Relaxed structures: LiYHfZr

The amount of Ta in LiYHfZr was varied, by putting it in place of one Hf atom in cells of 36 and 16 atoms. In each cell the atoms and the lattice relaxed.

LiYHfZr (P3m1), relaxed in PBE (Quantum ESPRESSO):
{"group": "P3m1", "cell": {"a": 3.278, "c": 10.69}, "sites": [["Hf", "1c", "2/3", "1/3", 0.2575], ["Li", "1a", 0, 0, 0.0152], ["Y", "1c", "2/3", "1/3", 0.7437], ["Zr", "1a", 0, 0, 0.4837]]}

LiYHfZr (P3m1), relaxed in rSCAN (VASP):
{"group": "P3m1", "cell": {"a": 3.278, "c": 10.745}, "sites": [["Hf", "1c", "2/3", "1/3", 0.2586], ["Li", "1a", 0, 0, 0.018], ["Y", "1c", "2/3", "1/3", 0.742], ["Zr", "1a", 0, 0, 0.4815]]}

Ta substituting for Hf in LiYHfZr (P3m1), 11.1% Ta, relaxed in PBEsol (VASP):
{"group": "R3m", "cell": {"a": 9.619, "c": 31.746}, "sites": [["Hf", "3a", 0, 0, 0.1391], ["Hf", "3a", 0, 0, 0.469], ["Hf", "18c", 0.0098, 0.3422, 0.47], ["Li", "9b", 0.1013, 0.5507, 0.8836], ["Li", "9b", 0.1054, 0.2107, 0.8831], ["Li", "9b", 0.1102, 0.2204, 0.5504], ["Ta", "3a", 0, 0, 0.8007], ["Y", "3a", 0, 0, 0.3038], ["Y", "3a", 0, 0, 0.6405], ["Y", "3a", 0, 0, 0.9785], ["Y", "18c", 0.0001, 0.334, 0.6416], ["Zr", "9b", 0.1079, 0.2159, 0.7258], ["Zr", "9b", 0.1104, 0.2208, 0.3934], ["Zr", "9b", 0.1111, 0.5555, 0.73]]}

Ta substituting for Hf in LiYHfZr (P3m1), 25% Ta, relaxed in PBEsol (VASP):
{"group": "P3m1", "cell": {"a": 6.385, "c": 10.569}, "sites": [["Hf", "3d", 0.5016, 0.0031, 0.2545], ["Li", "1c", "2/3", "1/3", 0.0125], ["Li", "3d", 0.1603, 0.3206, 0.0195], ["Ta", "1a", 0, 0, 0.2641], ["Y", "1a", 0, 0, 0.7407], ["Y", "3d", 0.0003, 0.5002, 0.7428], ["Zr", "1c", "2/3", "1/3", 0.4852], ["Zr", "3d", 0.1651, 0.3303, 0.4823]]}

Ta substituting for Hf in LiYHfZr (P3m1), 25% Ta, relaxed in PBE (Quantum ESPRESSO):
{"group": "P3m1", "cell": {"a": 6.502, "c": 10.659}, "sites": [["Hf", "3d", 0.5012, 0.0023, 0.2537], ["Li", "1c", "2/3", "1/3", 0.0121], ["Li", "3d", 0.1597, 0.3193, 0.0202], ["Ta", "1a", 0, 0, 0.2649], ["Y", "1a", 0, 0, 0.7431], ["Y", "3d", 0.0001, 0.5, 0.7434], ["Zr", "1c", "2/3", "1/3", 0.4831], ["Zr", "3d", 0.1654, 0.3308, 0.4816]]}

Ta substituting for Hf in LiYHfZr (P3m1), 25% Ta, relaxed in rSCAN (VASP):
{"group": "P3m1", "cell": {"a": 6.499, "c": 10.709}, "sites": [["Hf", "3d", 0.5017, 0.0034, 0.2557], ["Li", "1c", "2/3", "1/3", 0.0164], ["Li", "3d", 0.1597, 0.3194, 0.0217], ["Ta", "1a", 0, 0, 0.2636], ["Y", "1a", 0, 0, 0.7382], ["Y", "3d", 0.5001, 0.0002, 0.7426], ["Zr", "1c", "2/3", "1/3", 0.4841], ["Zr", "3d", 0.1639, 0.3278, 0.4792]]}
